Relaxed structures: W3VSi2C6

Hydrostatic pressure was applied to W3VSi2C6. The atoms and the lattice relaxed at each pressure.

W3VSi2C6 (P3m1), relaxed in WC (GPAW):
{"group": "P3m1", "cell": {"a": 3.102, "c": 16.819}, "sites": [["C", "1a", 0, 0, 0.3815], ["C", "1a", 0, 0, 0.8885], ["C", "1b", "1/3", "2/3", 0.0504], ["C", "1b", "1/3", "2/3", 0.7139], ["C", "1c", "2/3", "1/3", 0.2], ["C", "1c", "2/3", "1/3", 0.5318], ["Si", "1a", 0, 0, 0.4978], ["Si", "1b", "1/3", "2/3", 0.1647], ["V", "1a", 0, 0, 0.0028], ["W", "1b", "1/3", "2/3", 0.8333], ["W", "1c", "2/3", "1/3", 0.3248], ["W", "1c", "2/3", "1/3", 0.6567]]}

W3VSi2C6 (P3m1), relaxed in r2SCAN+SOC (our DFT code):
{"group": "P3m1", "cell": {"a": 3.113, "c": 16.796}, "sites": [["C", "1a", 0, 0, 0.3814], ["C", "1a", 0, 0, 0.8886], ["C", "1b", "1/3", "2/3", 0.0506], ["C", "1b", "1/3", "2/3", 0.7135], ["C", "1c", "2/3", "1/3", 0.1996], ["C", "1c", "2/3", "1/3", 0.5308], ["Si", "1a", 0, 0, 0.4978], ["Si", "1b", "1/3", "2/3", 0.1648], ["V", "1a", 0, 0, 0.0032], ["W", "1b", "1/3", "2/3", 0.8335], ["W", "1c", "2/3", "1/3", 0.3253], ["W", "1c", "2/3", "1/3", 0.6571]]}

W3VSi2C6 (P3m1), relaxed in mBEEF (VASP):
{"group": "P3m1", "cell": {"a": 3.098, "c": 16.803}, "sites": [["C", "1a", 0, 0, 0.3816], ["C", "1a", 0, 0, 0.8883], ["C", "1b", "1/3", "2/3", 0.052], ["C", "1b", "1/3", "2/3", 0.713], ["C", "1c", "2/3", "1/3", 0.2], ["C", "1c", "2/3", "1/3", 0.5304], ["Si", "1a", 0, 0, 0.498], ["Si", "1b", "1/3", "2/3", 0.1657], ["V", "1a", 0, 0, 0.0033], ["W", "1b", "1/3", "2/3", 0.8325], ["W", "1c", "2/3", "1/3", 0.3254], ["W", "1c", "2/3", "1/3", 0.6561]]}

W3VSi2C6 (P3m1), at 2.5 GPa, relaxed in r2SCAN (our DFT code):
{"group": "P3m1", "cell": {"a": 3.1, "c": 16.766}, "sites": [["C", "1a", 0, 0, 0.3814], ["C", "1a", 0, 0, 0.8892], ["C", "1b", "1/3", "2/3", 0.051], ["C", "1b", "1/3", "2/3", 0.7135], ["C", "1c", "2/3", "1/3", 0.1995], ["C", "1c", "2/3", "1/3", 0.5306], ["Si", "1a", 0, 0, 0.4976], ["Si", "1b", "1/3", "2/3", 0.165], ["V", "1a", 0, 0, 0.0035], ["W", "1b", "1/3", "2/3", 0.8333], ["W", "1c", "2/3", "1/3", 0.3252], ["W", "1c", "2/3", "1/3", 0.6565]]}

W3VSi2C6 (P3m1), at 2.5 GPa, relaxed in PBEsol (our DFT code):
{"group": "P3m1", "cell": {"a": 3.08, "c": 16.787}, "sites": [["C", "1a", 0, 0, 0.3817], ["C", "1a", 0, 0, 0.8897], ["C", "1b", "1/3", "2/3", 0.051], ["C", "1b", "1/3", "2/3", 0.7138], ["C", "1c", "2/3", "1/3", 0.1999], ["C", "1c", "2/3", "1/3", 0.5313], ["Si", "1a", 0, 0, 0.4974], ["Si", "1b", "1/3", "2/3", 0.1648], ["V", "1a", 0, 0, 0.0032], ["W", "1b", "1/3", "2/3", 0.8331], ["W", "1c", "2/3", "1/3", 0.3244], ["W", "1c", "2/3", "1/3", 0.6558]]}

W3VSi2C6 (P3m1), at 2.5 GPa, relaxed in r2SCAN+SOC (our DFT code):
{"group": "P3m1", "cell": {"a": 3.1, "c": 16.758}, "sites": [["C", "1a", 0, 0, 0.3815], ["C", "1a", 0, 0, 0.8891], ["C", "1b", "1/3", "2/3", 0.0509], ["C", "1b", "1/3", "2/3", 0.7135], ["C", "1c", "2/3", "1/3", 0.1995], ["C", "1c", "2/3", "1/3", 0.5306], ["Si", "1a", 0, 0, 0.4977], ["Si", "1b", "1/3", "2/3", 0.1649], ["V", "1a", 0, 0, 0.0034], ["W", "1b", "1/3", "2/3", 0.8334], ["W", "1c", "2/3", "1/3", 0.3252], ["W", "1c", "2/3", "1/3", 0.6567]]}

W3VSi2C6 (P3m1), at 2.5 GPa, relaxed in mBEEF (VASP):
{"group": "P3m1", "cell": {"a": 3.084, "c": 16.769}, "sites": [["C", "1a", 0, 0, 0.3819], ["C", "1a", 0, 0, 0.8886], ["C", "1b", "1/3", "2/3", 0.0522], ["C", "1b", "1/3", "2/3", 0.713], ["C", "1c", "2/3", "1/3", 0.2], ["C", "1c", "2/3", "1/3", 0.5302], ["Si", "1a", 0, 0, 0.498], ["Si", "1b", "1/3", "2/3", 0.1658], ["V", "1a", 0, 0, 0.0032], ["W", "1b", "1/3", "2/3", 0.8323], ["W", "1c", "2/3", "1/3", 0.3253], ["W", "1c", "2/3", "1/3", 0.6557]]}

W3VSi2C6 (P3m1), at 2.5 GPa, relaxed in HSE06 (our DFT code):
{"group": "P3m1", "cell": {"a": 3.08, "c": 16.784}, "sites": [["C", "1a", 0, 0, 0.3808], ["C", "1a", 0, 0, 0.8911], ["C", "1b", "1/3", "2/3", 0.051], ["C", "1b", "1/3", "2/3", 0.7134], ["C", "1c", "2/3", "1/3", 0.1995], ["C", "1c", "2/3", "1/3", 0.5305], ["Si", "1a", 0, 0, 0.4975], ["Si", "1b", "1/3", "2/3", 0.1651], ["V", "1a", 0, 0, 0.0035], ["W", "1b", "1/3", "2/3", 0.8332], ["W", "1c", "2/3", "1/3", 0.3248], ["W", "1c", "2/3", "1/3", 0.6559]]}

W3VSi2C6 (P3m1), at 5 GPa, relaxed in r2SCAN (our DFT code):
{"group": "P3m1", "cell": {"a": 3.088, "c": 16.728}, "sites": [["C", "1a", 0, 0, 0.3816], ["C", "1a", 0, 0, 0.8897], ["C", "1b", "1/3", "2/3", 0.0512], ["C", "1b", "1/3", "2/3", 0.7134], ["C", "1c", "2/3", "1/3", 0.1995], ["C", "1c", "2/3", "1/3", 0.5303], ["Si", "1a", 0, 0, 0.4975], ["Si", "1b", "1/3", "2/3", 0.1651], ["V", "1a", 0, 0, 0.0036], ["W", "1b", "1/3", "2/3", 0.8332], ["W", "1c", "2/3", "1/3", 0.325], ["W", "1c", "2/3", "1/3", 0.6561]]}

W3VSi2C6 (P3m1), at 5 GPa, relaxed in PBEsol (our DFT code):
{"group": "P3m1", "cell": {"a": 3.067, "c": 16.753}, "sites": [["C", "1a", 0, 0, 0.3819], ["C", "1a", 0, 0, 0.8901], ["C", "1b", "1/3", "2/3", 0.0512], ["C", "1b", "1/3", "2/3", 0.7138], ["C", "1c", "2/3", "1/3", 0.1998], ["C", "1c", "2/3", "1/3", 0.5311], ["Si", "1a", 0, 0, 0.4973], ["Si", "1b", "1/3", "2/3", 0.1648], ["V", "1a", 0, 0, 0.0034], ["W", "1b", "1/3", "2/3", 0.833], ["W", "1c", "2/3", "1/3", 0.3243], ["W", "1c", "2/3", "1/3", 0.6555]]}

W3VSi2C6 (P3m1), at 5 GPa, relaxed in r2SCAN+SOC (our DFT code):
{"group": "P3m1", "cell": {"a": 3.088, "c": 16.72}, "sites": [["C", "1a", 0, 0, 0.3817], ["C", "1a", 0, 0, 0.8895], ["C", "1b", "1/3", "2/3", 0.0512], ["C", "1b", "1/3", "2/3", 0.7134], ["C", "1c", "2/3", "1/3", 0.1995], ["C", "1c", "2/3", "1/3", 0.5303], ["Si", "1a", 0, 0, 0.4975], ["Si", "1b", "1/3", "2/3", 0.165], ["V", "1a", 0, 0, 0.0036], ["W", "1b", "1/3", "2/3", 0.8333], ["W", "1c", "2/3", "1/3", 0.325], ["W", "1c", "2/3", "1/3", 0.6563]]}

W3VSi2C6 (P3m1), at 5 GPa, relaxed in mBEEF (VASP):
{"group": "P3m1", "cell": {"a": 3.072, "c": 16.734}, "sites": [["C", "1a", 0, 0, 0.3821], ["C", "1a", 0, 0, 0.889], ["C", "1b", "1/3", "2/3", 0.0524], ["C", "1b", "1/3", "2/3", 0.713], ["C", "1c", "2/3", "1/3", 0.2], ["C", "1c", "2/3", "1/3", 0.5301], ["Si", "1a", 0, 0, 0.4979], ["Si", "1b", "1/3", "2/3", 0.1658], ["V", "1a", 0, 0, 0.0032], ["W", "1b", "1/3", "2/3", 0.8322], ["W", "1c", "2/3", "1/3", 0.3252], ["W", "1c", "2/3", "1/3", 0.6553]]}

W3VSi2C6 (P3m1), at 5 GPa, relaxed in HSE06 (our DFT code):
{"group": "P3m1", "cell": {"a": 3.069, "c": 16.743}, "sites": [["C", "1a", 0, 0, 0.381], ["C", "1a", 0, 0, 0.8914], ["C", "1b", "1/3", "2/3", 0.0512], ["C", "1b", "1/3", "2/3", 0.7134], ["C", "1c", "2/3", "1/3", 0.1994], ["C", "1c", "2/3", "1/3", 0.5303], ["Si", "1a", 0, 0, 0.4973], ["Si", "1b", "1/3", "2/3", 0.1651], ["V", "1a", 0, 0, 0.0036], ["W", "1b", "1/3", "2/3", 0.8331], ["W", "1c", "2/3", "1/3", 0.3247], ["W", "1c", "2/3", "1/3", 0.6556]]}

W3VSi2C6 (P3m1), at 10 GPa, relaxed in r2SCAN (our DFT code):
{"group": "P3m1", "cell": {"a": 3.065, "c": 16.656}, "sites": [["C", "1a", 0, 0, 0.3818], ["C", "1a", 0, 0, 0.8905], ["C", "1b", "1/3", "2/3", 0.0517], ["C", "1b", "1/3", "2/3", 0.7134], ["C", "1c", "2/3", "1/3", 0.1994], ["C", "1c", "2/3", "1/3", 0.5299], ["Si", "1a", 0, 0, 0.4972], ["Si", "1b", "1/3", "2/3", 0.1652], ["V", "1a", 0, 0, 0.0039], ["W", "1b", "1/3", "2/3", 0.8331], ["W", "1c", "2/3", "1/3", 0.3247], ["W", "1c", "2/3", "1/3", 0.6554]]}

W3VSi2C6 (P3m1), at 10 GPa, relaxed in PBEsol (our DFT code):
{"group": "P3m1", "cell": {"a": 3.044, "c": 16.688}, "sites": [["C", "1a", 0, 0, 0.3822], ["C", "1a", 0, 0, 0.891], ["C", "1b", "1/3", "2/3", 0.0518], ["C", "1b", "1/3", "2/3", 0.7138], ["C", "1c", "2/3", "1/3", 0.1997], ["C", "1c", "2/3", "1/3", 0.5307], ["Si", "1a", 0, 0, 0.4969], ["Si", "1b", "1/3", "2/3", 0.1649], ["V", "1a", 0, 0, 0.0037], ["W", "1b", "1/3", "2/3", 0.8329], ["W", "1c", "2/3", "1/3", 0.3239], ["W", "1c", "2/3", "1/3", 0.6548]]}

W3VSi2C6 (P3m1), at 10 GPa, relaxed in WC (GPAW):
{"group": "P3m1", "cell": {"a": 3.052, "c": 16.682}, "sites": [["C", "1a", 0, 0, 0.3821], ["C", "1a", 0, 0, 0.8903], ["C", "1b", "1/3", "2/3", 0.0515], ["C", "1b", "1/3", "2/3", 0.7138], ["C", "1c", "2/3", "1/3", 0.1999], ["C", "1c", "2/3", "1/3", 0.531], ["Si", "1a", 0, 0, 0.4971], ["Si", "1b", "1/3", "2/3", 0.1648], ["V", "1a", 0, 0, 0.0035], ["W", "1b", "1/3", "2/3", 0.8329], ["W", "1c", "2/3", "1/3", 0.3241], ["W", "1c", "2/3", "1/3", 0.6552]]}

W3VSi2C6 (P3m1), at 10 GPa, relaxed in r2SCAN+SOC (our DFT code):
{"group": "P3m1", "cell": {"a": 3.065, "c": 16.65}, "sites": [["C", "1a", 0, 0, 0.3819], ["C", "1a", 0, 0, 0.8903], ["C", "1b", "1/3", "2/3", 0.0517], ["C", "1b", "1/3", "2/3", 0.7134], ["C", "1c", "2/3", "1/3", 0.1994], ["C", "1c", "2/3", "1/3", 0.5299], ["Si", "1a", 0, 0, 0.4972], ["Si", "1b", "1/3", "2/3", 0.1651], ["V", "1a", 0, 0, 0.0039], ["W", "1b", "1/3", "2/3", 0.8331], ["W", "1c", "2/3", "1/3", 0.3247], ["W", "1c", "2/3", "1/3", 0.6556]]}

W3VSi2C6 (P3m1), at 10 GPa, relaxed in mBEEF (VASP):
{"group": "P3m1", "cell": {"a": 3.048, "c": 16.671}, "sites": [["C", "1a", 0, 0, 0.3824], ["C", "1a", 0, 0, 0.8898], ["C", "1b", "1/3", "2/3", 0.0528], ["C", "1b", "1/3", "2/3", 0.713], ["C", "1c", "2/3", "1/3", 0.1999], ["C", "1c", "2/3", "1/3", 0.5297], ["Si", "1a", 0, 0, 0.4976], ["Si", "1b", "1/3", "2/3", 0.1659], ["V", "1a", 0, 0, 0.0033], ["W", "1b", "1/3", "2/3", 0.832], ["W", "1c", "2/3", "1/3", 0.325], ["W", "1c", "2/3", "1/3", 0.6546]]}

W3VSi2C6 (P3m1), at 10 GPa, relaxed in HSE06 (our DFT code):
{"group": "P3m1", "cell": {"a": 3.048, "c": 16.666}, "sites": [["C", "1a", 0, 0, 0.3812], ["C", "1a", 0, 0, 0.892], ["C", "1b", "1/3", "2/3", 0.0516], ["C", "1b", "1/3", "2/3", 0.7134], ["C", "1c", "2/3", "1/3", 0.1994], ["C", "1c", "2/3", "1/3", 0.53], ["Si", "1a", 0, 0, 0.4971], ["Si", "1b", "1/3", "2/3", 0.1652], ["V", "1a", 0, 0, 0.0039], ["W", "1b", "1/3", "2/3", 0.833], ["W", "1c", "2/3", "1/3", 0.3245], ["W", "1c", "2/3", "1/3", 0.655]]}
